Computed properties of Mn2CdZnO4 (P4/mmm)

Mn2CdZnO4 was modelled from Mg2CdZnO4 (P4/mmm; itself made from Mg3ZnO4 by substitution) by replacing Mg by Mn.

The geometry is from PBE (VASP, 520 eV cutoff) under symmetry constraints. Single-point runs followed with all-electron LDA (FLEUR). Values from the machine-learned potential SevenNet-l3i5 follow a separate relaxation.

Computing times, on virtual CPUs of a shared server
Method | k-points | One run
PBE (VASP) | 9×9×9 | not given
LDA (FLEUR) | 9×9×9 | 8.1 min on 4 CPUs
SevenNet-l3i5 | n/a | under 1 s on 1 CPU
One run is the wall time to compute the 8-atom cell from scratch, at fixed geometry with those k-points, plus any analysis of its bands, orbitals and charges, which differs between methods.

A machine-learned potential finds that this structure, once disturbed, distorts and gains at least 7 meV per atom. PBE often misses the gap of magnetic compounds like this one. The formation energy's elemental references include antiferromagnetic fcc Mn. Bulk Mn2CdZnO4 was computed with parallel spins. At its relaxed geometry under PBE, the lower of two antiparallel starts ends about 70 meV per magnetic atom lower, so the moment, gap and stability given are not the ground state's.

{"space_group": "P4/mmm (No. 123)", "abc_angstrom": [4.545, 4.545, 4.541], "angles": [90, 90, 90], "sites": [["O", "2f", 0, 0.5, 0], ["O", "1d", 0.5, 0.5, 0.5], ["O", "1b", 0, 0, 0.5], ["Mn", "2e", 0, 0.5, 0.5], ["Zn", "1a", 0, 0, 0], ["Cd", "1c", 0.5, 0.5, 0]]}

At 0 K, SevenNet-l3i5 finds it unstable, with imaginary vibration in a supercell of 64 atoms (down to 183i cm⁻¹).

Property | Method and value
Formation energy (eV/atom) | PBE gives −1.146
Spin moment per atom (μB) | PBE gives 1.24, LDA gives 1.22
Volume per atom (Å³) | PBE gives 11.73, SevenNet-l3i5 gives 11.82
Bulk modulus (GPa) | SevenNet-l3i5 gives 152

It has no band gap in PBE, and the states at the Fermi level are mainly Mn d and O p.